Monoclinic Re2S3Se from first principles

Re2S3Se was built from Mo2S3Se (Cm; itself made from MoS2 by substitution) by replacing Mo by Re.

How was it computed?
PBE+D3(BJ): plane-wave DFT (GPAW), gave the structure
LDA: plane-wave DFT (VASP), relaxed for itself

Computing times, on virtual CPUs of a shared server
Method | k-points | One run
PBE+D3(BJ) (GPAW) | 11×6×11 | 3.9 min on 6 CPUs
LDA (VASP) | 11×6×11 | not given
r2SCAN+rVV10 (VASP) | 11×6×11 | not given
One run is the wall time to compute the 6-atom cell from scratch, at fixed geometry with those k-points, plus any analysis of its bands, orbitals and charges, which differs between methods.

A machine-learned potential finds that this structure, once disturbed, distorts and gains at least 6 meV per atom. The density of states is a broadened average over interpolated bands, and can be 20% or more from the value at the Fermi level itself. The formation energy's elemental references include the S8 molecule.

Where are the atoms?
The crystal is monoclinic (Cm). Its primitive cell in extended XYZ format, in Å:
6
Lattice="0 3.0448 0 -0.8437 0 5.6883 6.1955 -1.5224 -0.1294" pbc="T T T"
S 4.277 1.522 1.527
S 1.416 0 2.187
S 0.687 1.522 4.881
Se 3.994 0 4.326
Re 0.008 0 0.288
Re -0.357 1.522 2.653

What does the calculation predict?
Property | Method and value
Formation energy (eV/atom) | PBE+D3(BJ) gives −0.424, LDA gives −0.465
Volume per atom (Å³) | PBE+D3(BJ) gives 17.83, LDA gives 17.79
Density of states at E_F (states/eV per atom) | PBE+D3(BJ) gives 0.28, LDA gives 0.26

It has no band gap in PBE+D3(BJ), and the states at the Fermi level are mainly Re d and S p.